Relaxed structures: Rb2LiAgThO4

In Rb2LiAgThO4, every Rb atom was replaced by K, Cs or Tl. Each began in the structure of Rb2LiAgThO4, and the atoms and the lattice relaxed within its symmetry.

Rb2LiAgThO4 (Cm), relaxed in r2SCAN+D4:
{"group": "Cm", "cell": {"a": 13.163, "b": 3.683, "c": 7.792, "beta": 123.51}, "sites": [["Ag", "2a", 0.3708, 0, 0.1474], ["Li", "2a", 0.1862, 0.5, 0.9475], ["O", "2a", 0.0449, 0.5, 0.2059], ["O", "2a", 0.1995, 0, 0.0924], ["O", "2a", 0.2966, 0.5, 0.8376], ["O", "2a", 0.4981, 0, 0.7802], ["Rb", "2a", 0.1132, 0, 0.5873], ["Rb", "2a", 0.2944, 0.5, 0.4336], ["Th", "2a", 0.4963, 0.5, 0.9681]]}

Rb2LiAgThO4 (Cm), relaxed in PBEsol0+SOC:
{"group": "Cm", "cell": {"a": 13.079, "b": 3.656, "c": 7.769, "beta": 123.92}, "sites": [["Ag", "2a", 0.1299, 0.5, 0.8568], ["Li", "2a", 0.3146, 0, 0.0516], ["O", "2a", 0.0027, 0.5, 0.218], ["O", "2a", 0.2036, 0, 0.161], ["O", "2a", 0.2998, 0.5, 0.906], ["O", "2a", 0.4555, 0, 0.7968], ["Rb", "2a", 0.2056, 0, 0.5686], ["Rb", "2a", 0.3848, 0.5, 0.4098], ["Th", "2a", 0.0035, 0, 0.0315]]}

K2LiAgThO4 (Cm), relaxed in PBEsol:
{"group": "Cm", "cell": {"a": 12.996, "b": 3.645, "c": 7.659, "beta": 125.17}, "sites": [["Ag", "2a", 0.3747, 0, 0.1571], ["K", "2a", 0.1204, 0, 0.5866], ["K", "2a", 0.2934, 0.5, 0.4282], ["Li", "2a", 0.1838, 0.5, 0.9428], ["O", "2a", 0.0495, 0.5, 0.215], ["O", "2a", 0.2026, 0, 0.1025], ["O", "2a", 0.2896, 0.5, 0.8253], ["O", "2a", 0.4919, 0, 0.7747], ["Th", "2a", 0.4942, 0.5, 0.9677]]}

K2LiAgThO4 (Cm), relaxed in r2SCAN:
{"group": "Cm", "cell": {"a": 13.086, "b": 3.659, "c": 7.62, "beta": 124.6}, "sites": [["Ag", "2a", 0.3749, 0, 0.1614], ["K", "2a", 0.1188, 0, 0.588], ["K", "2a", 0.2909, 0.5, 0.4292], ["Li", "2a", 0.185, 0.5, 0.9425], ["O", "2a", 0.0485, 0.5, 0.2157], ["O", "2a", 0.2014, 0, 0.0999], ["O", "2a", 0.2917, 0.5, 0.8256], ["O", "2a", 0.4942, 0, 0.7716], ["Th", "2a", 0.4946, 0.5, 0.9662]]}

K2LiAgThO4 (Cm), relaxed in r2SCAN+D4:
{"group": "Cm", "cell": {"a": 13.058, "b": 3.647, "c": 7.553, "beta": 124.41}, "sites": [["Ag", "2a", 0.125, 0.5, 0.8374], ["K", "2a", 0.2096, 0, 0.5699], ["K", "2a", 0.3822, 0.5, 0.4127], ["Li", "2a", 0.3146, 0, 0.0578], ["O", "2a", 0.0051, 0.5, 0.2305], ["O", "2a", 0.2084, 0, 0.1755], ["O", "2a", 0.2986, 0.5, 0.9], ["O", "2a", 0.4511, 0, 0.7822], ["Th", "2a", 0.0054, 0, 0.0341]]}

Cs2LiAgThO4 (Cm), relaxed in PBEsol:
{"group": "Cm", "cell": {"a": 13.177, "b": 3.717, "c": 8.123, "beta": 122.9}, "sites": [["Ag", "2a", 0.1323, 0.5, 0.8667], ["Cs", "2a", 0.2039, 0, 0.5712], ["Cs", "2a", 0.384, 0.5, 0.4056], ["Li", "2a", 0.3139, 0, 0.0459], ["O", "2a", 0.0002, 0.5, 0.2049], ["O", "2a", 0.2013, 0, 0.1512], ["O", "2a", 0.3013, 0.5, 0.9123], ["O", "2a", 0.4596, 0, 0.8112], ["Th", "2a", 0.0035, 0, 0.031]]}

Cs2LiAgThO4 (Cm), relaxed in r2SCAN:
{"group": "Cm", "cell": {"a": 13.319, "b": 3.744, "c": 8.213, "beta": 122.82}, "sites": [["Ag", "2a", 0.1326, 0.5, 0.8663], ["Cs", "2a", 0.2044, 0, 0.5717], ["Cs", "2a", 0.3836, 0.5, 0.4045], ["Li", "2a", 0.3142, 0, 0.046], ["O", "2a", 0.1992, 0, 0.1473], ["O", "2a", 0.3024, 0.5, 0.9153], ["O", "2a", 0.4604, 0, 0.8128], ["O", "2a", 0.4997, 0, 0.2049], ["Th", "2a", 0.0033, 0, 0.0312]]}

Cs2LiAgThO4 (Cm), relaxed in r2SCAN+D4:
{"group": "Cm", "cell": {"a": 13.297, "b": 3.734, "c": 8.152, "beta": 122.74}, "sites": [["Ag", "2a", 0.1327, 0.5, 0.8659], ["Cs", "2a", 0.204, 0, 0.5701], ["Cs", "2a", 0.3847, 0.5, 0.4069], ["Li", "2a", 0.3141, 0, 0.0466], ["O", "2a", 0.1994, 0, 0.1476], ["O", "2a", 0.3025, 0.5, 0.9151], ["O", "2a", 0.4599, 0, 0.8105], ["O", "2a", 0.4995, 0, 0.2062], ["Th", "2a", 0.0032, 0, 0.031]]}

Tl2LiAgThO4 (Cm), relaxed in PBEsol:
{"group": "Cm", "cell": {"a": 12.279, "b": 3.71, "c": 8.658, "beta": 120.33}, "sites": [["Ag", "2a", 0.1981, 0, 0.7972], ["Li", "2a", 0.3044, 0.5, 0.2032], ["O", "2a", 0.021, 0, 0.7542], ["O", "2a", 0.1374, 0.5, 0.1428], ["O", "2a", 0.3812, 0, 0.8632], ["O", "2a", 0.4617, 0.5, 0.2308], ["Th", "2a", 0.0085, 0, 0.0109], ["Tl", "2a", 0.0981, 0.5, 0.4199], ["Tl", "2a", 0.3895, 0, 0.578]]}

Tl2LiAgThO4 (Cm), relaxed in r2SCAN:
{"group": "Cm", "cell": {"a": 12.353, "b": 3.728, "c": 8.799, "beta": 119.77}, "sites": [["Ag", "2a", 0.1998, 0, 0.8015], ["Li", "2a", 0.304, 0.5, 0.204], ["O", "2a", 0.022, 0, 0.7568], ["O", "2a", 0.1375, 0.5, 0.1419], ["O", "2a", 0.3825, 0, 0.8639], ["O", "2a", 0.4589, 0.5, 0.2256], ["Th", "2a", 0.0087, 0, 0.01], ["Tl", "2a", 0.0938, 0.5, 0.4124], ["Tl", "2a", 0.3928, 0, 0.5839]]}

Tl2LiAgThO4 (Cm), relaxed in r2SCAN+D4:
{"group": "Cm", "cell": {"a": 12.327, "b": 3.72, "c": 8.678, "beta": 120.07}, "sites": [["Ag", "2a", 0.1987, 0, 0.7993], ["Li", "2a", 0.3053, 0.5, 0.2067], ["O", "2a", 0.0198, 0, 0.7517], ["O", "2a", 0.1389, 0.5, 0.1435], ["O", "2a", 0.3818, 0, 0.8623], ["O", "2a", 0.4606, 0.5, 0.2299], ["Th", "2a", 0.0092, 0, 0.0104], ["Tl", "2a", 0.0964, 0.5, 0.4192], ["Tl", "2a", 0.3894, 0, 0.5769]]}

Tl2LiAgThO4 (Cm), relaxed in PBEsol0+SOC:
{"group": "Cm", "cell": {"a": 12.171, "b": 3.685, "c": 8.693, "beta": 119.6}, "sites": [["Ag", "2a", 0.1979, 0, 0.7941], ["Li", "2a", 0.3072, 0.5, 0.217], ["O", "2a", 0.0199, 0, 0.7532], ["O", "2a", 0.1371, 0.5, 0.1421], ["O", "2a", 0.3827, 0, 0.8623], ["O", "2a", 0.4603, 0.5, 0.2276], ["Th", "2a", 0.0087, 0, 0.0091], ["Tl", "2a", 0.0932, 0.5, 0.41], ["Tl", "2a", 0.3929, 0, 0.5846]]}

Cs2LiAgThO4 (Cm), held on the lattice of Rb2LiAgThO4, relaxed in HSE06:
{"group": "Cm", "cell": {"a": 13.207, "b": 3.699, "c": 7.973, "beta": 124.17}, "sites": [["Ag", "2a", 0.3682, 0, 0.1343], ["Cs", "2a", 0.1137, 0, 0.5863], ["Cs", "2a", 0.2994, 0.5, 0.4342], ["Li", "2a", 0.1833, 0.5, 0.9508], ["O", "2a", 0.0439, 0.5, 0.1963], ["O", "2a", 0.198, 0, 0.0866], ["O", "2a", 0.2989, 0.5, 0.8519], ["O", "2a", 0.4974, 0, 0.7894], ["Th", "2a", 0.4972, 0.5, 0.9701]]}

Cs2LiAgThO4 (Cm), held on the lattice of Rb2LiAgThO4, relaxed in PBEsol:
{"group": "Cm", "cell": {"a": 13.076, "b": 3.676, "c": 7.816, "beta": 123.84}, "sites": [["Ag", "2a", 0.1317, 0.5, 0.867], ["Cs", "2a", 0.1997, 0, 0.563], ["Cs", "2a", 0.3893, 0.5, 0.4177], ["Li", "2a", 0.3156, 0, 0.049], ["O", "2a", 0.002, 0.5, 0.2124], ["O", "2a", 0.2027, 0, 0.1509], ["O", "2a", 0.3013, 0.5, 0.9119], ["O", "2a", 0.4547, 0, 0.7986], ["Th", "2a", 0.0029, 0, 0.0295]]}

Cs2LiAgThO4 (Cm), held on the lattice of Rb2LiAgThO4, relaxed in r2SCAN:
{"group": "Cm", "cell": {"a": 13.188, "b": 3.693, "c": 7.844, "beta": 123.62}, "sites": [["Ag", "2a", 0.1321, 0.5, 0.8658], ["Cs", "2a", 0.2002, 0, 0.5632], ["Cs", "2a", 0.3891, 0.5, 0.4174], ["Li", "2a", 0.3158, 0, 0.0498], ["O", "2a", 0.0013, 0.5, 0.2134], ["O", "2a", 0.2008, 0, 0.1471], ["O", "2a", 0.3027, 0.5, 0.9152], ["O", "2a", 0.4554, 0, 0.7988], ["Th", "2a", 0.0025, 0, 0.0294]]}

Cs2LiAgThO4 (Cm), held on the lattice of Rb2LiAgThO4, relaxed in r2SCAN+D4:
{"group": "Cm", "cell": {"a": 13.163, "b": 3.683, "c": 7.793, "beta": 123.53}, "sites": [["Ag", "2a", 0.368, 0, 0.1348], ["Cs", "2a", 0.1102, 0, 0.5819], ["Cs", "2a", 0.2997, 0.5, 0.4374], ["Li", "2a", 0.1843, 0.5, 0.95], ["O", "2a", 0.045, 0.5, 0.2026], ["O", "2a", 0.1973, 0, 0.085], ["O", "2a", 0.299, 0.5, 0.8526], ["O", "2a", 0.499, 0, 0.7852], ["Th", "2a", 0.4975, 0.5, 0.9704]]}
